Relaxed structures: Sr2PdIn2Sn4

One point defect at a time was put into Sr2PdIn2Sn4: In-on-Sn antisite; Pd interstitial. The perfect cell has 36 atoms. Its lattice was held, and the atoms relaxed.

Sr2PdIn2Sn4 (I4/mmm), relaxed in r2SCAN+rVV10:
{"group": "I4/mmm", "cell": {"a": 7.033, "c": 9.772}, "sites": [["In", "4e", 0, 0, 0.2784], ["Pd", "2a", 0, 0, 0], ["Sn", "8h", 0.2261, 0.2261, 0.5], ["Sr", "4d", 0, 0.5, 0.25]]}

A neutral In-on-Sn antisite in Sr2PdIn2Sn4 (I4/mmm), 36-atom cell, relaxed in r2SCAN:
{"group": "Imm2", "cell": {"a": 10.005, "b": 19.661, "c": 10.005}, "sites": [["In", "2a", 0, 0, 0.7332], ["In", "4d", 0, 0.111, 0.5074], ["In", "4d", 0, 0.1387, 0.9942], ["In", "4d", 0, 0.3609, 0.9965], ["In", "4d", 0, 0.39, 0.5025], ["Pd", "2a", 0, 0, 0.0076], ["Pd", "2b", 0, 0.5, 0.9998], ["Pd", "4d", 0, 0.251, 0.4937], ["Sn", "2a", 0, 0, 0.2833], ["Sn", "2b", 0, 0.5, 0.274], ["Sn", "2b", 0, 0.5, 0.7267], ["Sn", "4c", 0.2254, 0, 0.5076], ["Sn", "4c", 0.2269, 0.5, 0.4996], ["Sn", "4d", 0, 0.2492, 0.2211], ["Sn", "4d", 0, 0.2502, 0.769], ["Sn", "8e", 0.2262, 0.2501, 0.9977], ["Sr", "8e", 0.2449, 0.3737, 0.2507], ["Sr", "8e", 0.2469, 0.1241, 0.2496]]}

A neutral In-on-Sn antisite in Sr2PdIn2Sn4 (I4/mmm), 36-atom cell, relaxed in PBEsol:
{"group": "Imm2", "cell": {"a": 9.886, "b": 19.5, "c": 9.886}, "sites": [["In", "2a", 0, 0, 0.7329], ["In", "4d", 0, 0.1112, 0.5066], ["In", "4d", 0, 0.1382, 0.995], ["In", "4d", 0, 0.3614, 0.9971], ["In", "4d", 0, 0.389, 0.5021], ["Pd", "2a", 0, 0, 0.0072], ["Pd", "2b", 0, 0.5, 0.9992], ["Pd", "4d", 0, 0.2503, 0.4947], ["Sn", "2a", 0, 0, 0.2813], ["Sn", "2b", 0, 0.5, 0.2729], ["Sn", "2b", 0, 0.5, 0.7265], ["Sn", "4c", 0.226, 0, 0.5072], ["Sn", "4c", 0.2273, 0.5, 0.4991], ["Sn", "4d", 0, 0.2492, 0.2225], ["Sn", "4d", 0, 0.2503, 0.7692], ["Sn", "8e", 0.2268, 0.25, 0.998], ["Sr", "8e", 0.2457, 0.3737, 0.2505], ["Sr", "8e", 0.2473, 0.124, 0.2498]]}

A neutral In-on-Sn antisite in Sr2PdIn2Sn4 (I4/mmm), 36-atom cell, relaxed in r2SCAN+rVV10:
{"group": "Imm2", "cell": {"a": 9.946, "b": 19.544, "c": 9.946}, "sites": [["In", "2a", 0, 0, 0.7338], ["In", "4d", 0, 0.1112, 0.5081], ["In", "4d", 0, 0.1387, 0.9936], ["In", "4d", 0, 0.3609, 0.9961], ["In", "4d", 0, 0.3899, 0.5029], ["Pd", "2a", 0, 0, 0.0085], ["Pd", "2b", 0, 0.5, 0.0006], ["Pd", "4d", 0, 0.251, 0.4929], ["Sn", "2a", 0, 0, 0.2838], ["Sn", "2b", 0, 0.5, 0.2745], ["Sn", "2b", 0, 0.5, 0.7273], ["Sn", "4c", 0.2253, 0, 0.5079], ["Sn", "4c", 0.2269, 0.5, 0.4998], ["Sn", "4d", 0, 0.2492, 0.2205], ["Sn", "4d", 0, 0.2502, 0.7683], ["Sn", "8e", 0.2263, 0.2501, 0.9975], ["Sr", "8e", 0.2447, 0.3737, 0.2507], ["Sr", "8e", 0.2465, 0.1241, 0.2497]]}

A neutral Pd interstitial in Sr2PdIn2Sn4 (I4/mmm), 36-atom cell, relaxed in r2SCAN:
37
Lattice="-7.0749 -7.0749 0 -7.0749 7.0749 0 0 -7.0749 -9.8307" pbc="T T T"
Sn -5.17 -9.083 -9.805
Pd -7.173 -7.173 -9.754
Sn -9.083 -5.17 -9.805
Sn -5.243 -5.243 -9.827
Sn -1.993 -5.216 -9.802
Sn -9.056 -1.981 -9.805
Sn -5.216 -1.993 -9.802
Pd -7.098 -0.024 -9.821
In -3.673 -3.673 -7.726
Pd -12.62 -5.545 -7.637
In -10.695 -3.62 -7.536
Sr -7.327 -10.442 -7.334
Sr -10.442 -7.327 -7.334
Sr -3.643 -7.165 -7.341
Sr -7.165 -3.643 -7.341
In -7.342 -0.267 -7.104
In -7.046 -7.046 -7.001
Pd -3.521 -3.521 -5.035
Sn -5.443 1.632 -4.956
Sn -5.508 -8.725 -4.867
Sn -8.725 -5.508 -4.867
Sn -5.46 -5.46 -4.876
Sn -8.683 -1.608 -4.863
Sn -5.498 -1.615 -4.892
Sn -8.69 1.577 -4.892
Sn -8.671 -8.671 -4.784
Pd -10.566 -3.491 -4.752
In -7.072 -7.072 -2.697
In -7.086 -0.011 -2.694
Sr -7.153 -3.524 -2.487
Sr -10.599 -0.079 -2.487
Sr -3.584 -0.019 -2.436
Sr -7.093 3.491 -2.436
In -3.501 -3.501 -2.288
In -10.682 -3.607 -2.078
Sn -5.162 -5.162 -0.328
Sn -9.089 -2.015 -0.059

A neutral Pd interstitial in Sr2PdIn2Sn4 (I4/mmm), 36-atom cell, relaxed in PBEsol:
37
Lattice="-6.9904 -6.9904 0 -6.9904 6.9904 0 0 -6.9904 -9.75" pbc="T T T"
Sn -5.103 -8.956 -9.73
Pd -13.973 -6.983 -9.731
Sn -1.963 -5.163 -9.721
Sn -8.956 -5.103 -9.73
Sn -5.163 -1.963 -9.721
Sn -8.923 -1.932 -9.727
Pd -7.103 -7.103 -9.64
In -3.633 -3.633 -7.665
Pd -12.496 -5.506 -7.598
In -10.57 -3.58 -7.478
Sr -7.234 -10.306 -7.277
Sr -10.306 -7.234 -7.277
Sr -3.612 -7.077 -7.275
Sr -7.077 -3.612 -7.275
In -7.292 -0.302 -7.052
In -6.957 -6.957 -6.933
Pd -3.473 -3.473 -5.011
Sn -5.429 -1.598 -4.858
Sn -8.588 1.562 -4.858
Sn -5.392 1.598 -4.925
Sn -5.434 -8.619 -4.821
Sn -8.619 -5.434 -4.821
Sn -5.385 -5.385 -4.815
Sn -8.595 -1.604 -4.793
Sn -8.57 -8.57 -4.744
Pd -10.461 -3.471 -4.729
In -6.993 -6.993 -2.66
In -7 -0.01 -2.639
Sr -7.064 -3.481 -2.459
Sr -10.472 -0.074 -2.459
Sr -3.541 -0.009 -2.424
Sr -7 3.449 -2.424
In -3.44 -3.44 -2.294
In -10.56 -3.569 -2.077
Sn -5.078 -5.078 -0.344
Sn -8.988 -1.997 -0.061
Sn -5.194 1.797 -0.003

A neutral Pd interstitial in Sr2PdIn2Sn4 (I4/mmm), 36-atom cell, relaxed in r2SCAN+rVV10:
37
Lattice="-7.0328 -7.0328 0 -7.0328 7.0328 0 0 -7.0328 -9.772" pbc="T T T"
Sn -5.209 -5.209 -9.769
Pd -7.051 -0.018 -9.757
Sn -5.14 -9.028 -9.746
Pd -7.128 -7.128 -9.701
Sn -1.978 -5.184 -9.743
Sn -9.028 -5.14 -9.746
Sn -8.997 -1.964 -9.743
Sn -5.184 -1.978 -9.743
In -3.648 -3.648 -7.677
Pd -12.549 -5.516 -7.594
In -10.628 -3.595 -7.497
Sr -7.281 -10.379 -7.291
Sr -10.379 -7.281 -7.291
Sr -3.624 -7.118 -7.296
Sr -7.118 -3.624 -7.296
In -7.307 -0.274 -7.058
In -7.006 -7.006 -6.964
Pd -3.503 -3.503 -5.001
Sn -5.464 -1.605 -4.866
Sn -8.638 1.569 -4.866
Sn -5.417 1.616 -4.92
Sn -5.476 -8.674 -4.838
Sn -8.621 -8.621 -4.755
Sn -8.674 -5.476 -4.838
Sn -5.43 -5.43 -4.844
Sn -8.637 -1.604 -4.828
Pd -10.511 -3.479 -4.733
In -7.032 -7.032 -2.677
In -7.045 -0.012 -2.679
Sr -7.109 -3.503 -2.472
Sr -10.536 -0.076 -2.472
Sr -3.562 -0.018 -2.42
Sr -7.051 3.471 -2.42
In -3.475 -3.475 -2.272
In -10.618 -3.586 -2.072
Sn -5.127 -5.127 -0.334
Sn -9.035 -2.002 -0.059
